Crystal record: NbIrRu2O8 (P2/m)

NbIrRu2O8 was derived from NbIr3O8 (P2/m; itself made from IrO2 by substitution) by replacing 66.7% of the Ir by Ru in an ordered pattern.

Method
We optimised the atoms and lattice with plane-wave r2SCAN in VASP, keeping the symmetry. For comparison we relaxed it with PBEsol (VASP) and the machine-learned potential MACE-MPA-0.

Computing times, on virtual CPUs of a shared server
Method | k-points | One run
r2SCAN (VASP) | 8×11×4 | not given
r2SCAN (GPAW) | 8×11×4 | 12 min on 8 CPUs
PBEsol (VASP) | 8×11×4 | not given
rSCAN (VASP) | 8×11×4 | not given
MACE-MPA-0 | n/a | under 1 s on 1 CPU
One run is the wall time to compute the 12-atom cell from scratch, at fixed geometry with those k-points, plus any analysis of its bands, orbitals and charges, which differs between methods.

The density of states is a broadened average over interpolated bands, and can be 20% or more from the value at the Fermi level itself.

Structure
The crystal is monoclinic (P2/m). Its primitive cell in JSON:
{"lattice_angstrom": [[0.0, 4.5674, -0.004], [-3.1364, 0.0, 0.0], [0.0, 0.0619, 9.1312]], "species": ["O", "O", "O", "O", "O", "O", "O", "O", "Nb", "Ir", "Ru", "Ru"], "fractional": [[0.6888, 0.0, 0.0967], [0.8145, 0.5, 0.8516], [0.3112, 0.0, 0.9033], [0.1855, 0.5, 0.1484], [0.6988, 0.0, 0.5965], [0.7985, 0.5, 0.3436], [0.3012, 0.0, 0.4035], [0.2015, 0.5, 0.6564], [0.5, 0.5, 0.5], [0.5, 0.5, 0.0], [0.004, 0.0, 0.7608], [0.996, 0.0, 0.2392]]}

Properties
Property | r2SCAN | PBEsol | MACE-MPA-0
Formation energy (eV/atom) | −1.594 | −1.486 | −1.475
Volume per atom (Å³) | 10.90 | 10.74 | 11.36
Bulk modulus (GPa) | n/a | n/a | 224
Density of states within 0.4 eV of E_F (states/eV per atom) | 0.49 | 0.57 | n/a

It has no band gap in r2SCAN, and the states at the Fermi level are mainly Ru d and O p.

Stability
At 0 K, MACE-MPA-0 finds it unstable, with imaginary vibration at the zone centre (down to 122i cm⁻¹).